Relaxed structures: Co2PtNiAlSi

Biaxial strain was applied to Co2PtNiAlSi in the (100) plane. Positive strain is tensile. Indices refer to the conventional cell of the ordered crystal (I212121). The atoms and the rest of the lattice relaxed, so that the only stress is the imposed one.

Co2PtNiAlSi (I212121), relaxed in r2SCAN (our DFT code):
{"group": "I2_12_12_1", "cell": {"a": 5.408, "b": 5.476, "c": 10.812}, "sites": [["Al", "4c", 0, 0.25, 0.3858], ["Co", "4a", 0.2427, 0.5, 0.75], ["Co", "4b", 0.25, 0.0219, 0], ["Ni", "4b", 0.25, 0.4833, 0], ["Pt", "4a", 0.25, 0, 0.75], ["Si", "4c", 0, 0.25, 0.877]]}

Co2PtNiAlSi (I212121), relaxed in SG4 (VASP):
{"group": "I2_12_12_1", "cell": {"a": 5.385, "b": 5.478, "c": 10.775}, "sites": [["Al", "4c", 0, 0.25, 0.1127], ["Co", "4a", 0.2434, 0, 0.75], ["Co", "4b", 0.25, 0.476, 0.5], ["Ni", "4b", 0.25, 0.0183, 0.5], ["Pt", "4a", 0.2484, 0.5, 0.25], ["Si", "4c", 0, 0.25, 0.624]]}

Co2PtNiAlSi (I212121), -0.5% biaxial strain in the (100) plane, relaxed in r2SCAN (our DFT code):
{"group": "I2_12_12_1", "cell": {"a": 5.435, "b": 5.449, "c": 10.758}, "sites": [["Al", "4c", 0, 0.25, 0.8853], ["Co", "4a", 0.2422, 0.5, 0.25], ["Co", "4b", 0.25, 0.0208, 0.5], ["Ni", "4b", 0.25, 0.4843, 0.5], ["Pt", "4a", 0.2492, 0, 0.25], ["Si", "4c", 0, 0.25, 0.3776]]}

Co2PtNiAlSi (I212121), -0.5% biaxial strain in the (100) plane, relaxed in PBEsol (our DFT code):
{"group": "I2_12_12_1", "cell": {"a": 5.413, "b": 5.45, "c": 10.724}, "sites": [["Al", "4c", 0, 0.25, 0.8869], ["Co", "4a", 0.2426, 0.5, 0.25], ["Co", "4b", 0.25, 0.0229, 0.5], ["Ni", "4b", 0.25, 0.4828, 0.5], ["Pt", "4a", 0.2491, 0, 0.75], ["Si", "4c", 0, 0.25, 0.3768]]}

Co2PtNiAlSi (I212121), -0.5% biaxial strain in the (100) plane, relaxed in SG4 (VASP):
{"group": "I2_12_12_1", "cell": {"a": 5.413, "b": 5.451, "c": 10.721}, "sites": [["Al", "4c", 0, 0.25, 0.8868], ["Co", "4a", 0.2429, 0.5, 0.25], ["Co", "4b", 0.25, 0.0229, 0.5], ["Ni", "4b", 0.25, 0.4827, 0.5], ["Pt", "4a", 0.2492, 0, 0.75], ["Si", "4c", 0, 0.25, 0.3766]]}

Co2PtNiAlSi (I212121), -0.5% biaxial strain in the (100) plane, relaxed in HSE06 (our DFT code):
{"group": "I2_12_12_1", "cell": {"a": 5.412, "b": 5.421, "c": 10.713}, "sites": [["Al", "4c", 0, 0.25, 0.8855], ["Co", "4a", 0.2435, 0.5, 0.25], ["Co", "4b", 0.25, 0.0198, 0.5], ["Ni", "4b", 0.25, 0.4845, 0.5], ["Pt", "4a", 0.2474, 0, 0.25], ["Si", "4c", 0, 0.25, 0.378]]}

Co2PtNiAlSi (I212121), -1% biaxial strain in the (100) plane, relaxed in r2SCAN (our DFT code):
{"group": "I2_12_12_1", "cell": {"a": 5.421, "b": 5.463, "c": 10.704}, "sites": [["Al", "4c", 0, 0.25, 0.8652], ["Co", "4a", 0.2303, 0, 0.25], ["Co", "4b", 0.25, 0.4916, 0.5], ["Ni", "4a", 0.2353, 0.5, 0.25], ["Pt", "4b", 0.25, 0.0016, 0.5], ["Si", "4c", 0, 0.25, 0.3717]]}

Co2PtNiAlSi (I212121), -1% biaxial strain in the (100) plane, relaxed in PBEsol (our DFT code):
{"group": "I2_12_12_1", "cell": {"a": 5.423, "b": 5.443, "c": 10.67}, "sites": [["Al", "4c", 0, 0.25, 0.6364], ["Co", "4a", 0.2283, 0.5, 0.25], ["Co", "4b", 0.25, 0.008, 0], ["Ni", "4a", 0.2339, 0, 0.25], ["Pt", "4b", 0.25, 0.5, 0], ["Si", "4c", 0, 0.25, 0.1275]]}

Co2PtNiAlSi (I212121), -1% biaxial strain in the (100) plane, relaxed in SG4 (VASP):
{"group": "I2_12_12_1", "cell": {"a": 5.423, "b": 5.443, "c": 10.667}, "sites": [["Al", "4c", 0, 0.25, 0.6363], ["Co", "4a", 0.2283, 0.5, 0.25], ["Co", "4b", 0.25, 0.0077, 0], ["Ni", "4a", 0.2338, 0, 0.25], ["Pt", "4b", 0.25, 0.4999, 0], ["Si", "4c", 0, 0.25, 0.1273]]}

Co2PtNiAlSi (I212121), -1% biaxial strain in the (100) plane, relaxed in HSE06 (our DFT code):
{"group": "I2_12_12_1", "cell": {"a": 5.394, "b": 5.438, "c": 10.66}, "sites": [["Al", "4c", 0, 0.25, 0.3649], ["Co", "4a", 0.2312, 0, 0.75], ["Co", "4b", 0.25, 0.493, 0], ["Ni", "4a", 0.2355, 0.5, 0.75], ["Pt", "4b", 0.25, 0.0034, 0], ["Si", "4c", 0, 0.25, 0.8714]]}

Co2PtNiAlSi (I212121), -1.5% biaxial strain in the (100) plane, relaxed in r2SCAN (our DFT code):
{"group": "I2_12_12_1", "cell": {"a": 5.394, "b": 5.492, "c": 10.65}, "sites": [["Al", "4c", 0, 0.25, 0.6343], ["Co", "4a", 0.2315, 0.5, 0.25], ["Co", "4b", 0.25, 0.0092, 0], ["Ni", "4a", 0.2364, 0, 0.25], ["Pt", "4b", 0.25, 0.4975, 0], ["Si", "4c", 0, 0.25, 0.129]]}

Co2PtNiAlSi (I212121), -1.5% biaxial strain in the (100) plane, relaxed in PBEsol (our DFT code):
{"group": "I2_12_12_1", "cell": {"a": 5.396, "b": 5.474, "c": 10.616}, "sites": [["Al", "4c", 0, 0.25, 0.3643], ["Co", "4a", 0.2296, 0, 0.75], ["Co", "4b", 0.25, 0.4912, 0], ["Ni", "4a", 0.2351, 0.5, 0.75], ["Pt", "4b", 0.25, 0.0011, 0], ["Si", "4c", 0, 0.25, 0.8717]]}

Co2PtNiAlSi (I212121), -1.5% biaxial strain in the (100) plane, relaxed in SG4 (VASP):
{"group": "I2_12_12_1", "cell": {"a": 5.396, "b": 5.474, "c": 10.614}, "sites": [["Al", "4c", 0, 0.25, 0.3644], ["Co", "4a", 0.2296, 0, 0.75], ["Co", "4b", 0.25, 0.4915, 0], ["Ni", "4a", 0.235, 0.5, 0.75], ["Pt", "4b", 0.25, 0.0012, 0], ["Si", "4c", 0, 0.25, 0.872]]}

Co2PtNiAlSi (I212121), -1.5% biaxial strain in the (100) plane, relaxed in HSE06 (our DFT code):
{"group": "I2_12_12_1", "cell": {"a": 5.366, "b": 5.466, "c": 10.606}, "sites": [["Al", "4c", 0, 0.25, 0.8654], ["Co", "4a", 0.2322, 0, 0.25], ["Co", "4b", 0.25, 0.4924, 0.5], ["Ni", "4a", 0.2366, 0.5, 0.25], ["Pt", "4b", 0.25, 0.0042, 0.5], ["Si", "4c", 0, 0.25, 0.3707]]}

Co2PtNiAlSi (I212121), -1.5% biaxial strain in the (100) plane, other dimensions held, relaxed in r2SCAN (our DFT code):
{"group": "I2_12_12_1", "cell": {"a": 5.394, "b": 5.408, "c": 10.65}, "sites": [["Al", "4c", 0, 0.25, 0.3644], ["Co", "4a", 0.2304, 0, 0.75], ["Co", "4b", 0.25, 0.4924, 0], ["Ni", "4a", 0.2354, 0.5, 0.75], ["Pt", "4b", 0.25, 0.0005, 0], ["Si", "4c", 0, 0.25, 0.8718]]}

Co2PtNiAlSi (I212121), -1.5% biaxial strain in the (100) plane, other dimensions held, relaxed in PBEsol (our DFT code):
{"group": "I2_12_12_1", "cell": {"a": 5.385, "b": 5.396, "c": 10.616}, "sites": [["Al", "4c", 0, 0.25, 0.8872], ["Co", "4a", 0.2429, 0.5, 0.25], ["Co", "4b", 0.25, 0.0217, 0.5], ["Ni", "4b", 0.25, 0.4839, 0.5], ["Pt", "4a", 0.2488, 0, 0.75], ["Si", "4c", 0, 0.25, 0.3773]]}

Co2PtNiAlSi (I212121), -1.5% biaxial strain in the (100) plane, other dimensions held, relaxed in SG4 (VASP):
{"group": "I2_12_12_1", "cell": {"a": 5.385, "b": 5.396, "c": 10.614}, "sites": [["Al", "4c", 0, 0.25, 0.8871], ["Co", "4a", 0.2432, 0.5, 0.25], ["Co", "4b", 0.25, 0.0217, 0.5], ["Ni", "4b", 0.25, 0.4838, 0.5], ["Pt", "4a", 0.2489, 0, 0.75], ["Si", "4c", 0, 0.25, 0.3771]]}

Co2PtNiAlSi (I212121), -1.5% biaxial strain in the (100) plane, other dimensions held, relaxed in HSE06 (our DFT code):
{"group": "I2_12_12_1", "cell": {"a": 5.366, "b": 5.386, "c": 10.606}, "sites": [["Al", "4c", 0, 0.25, 0.8641], ["Co", "4a", 0.2313, 0, 0.25], ["Co", "4b", 0.25, 0.4937, 0.5], ["Ni", "4a", 0.2356, 0.5, 0.25], ["Pt", "4b", 0.25, 0.0022, 0.5], ["Si", "4c", 0, 0.25, 0.3715]]}
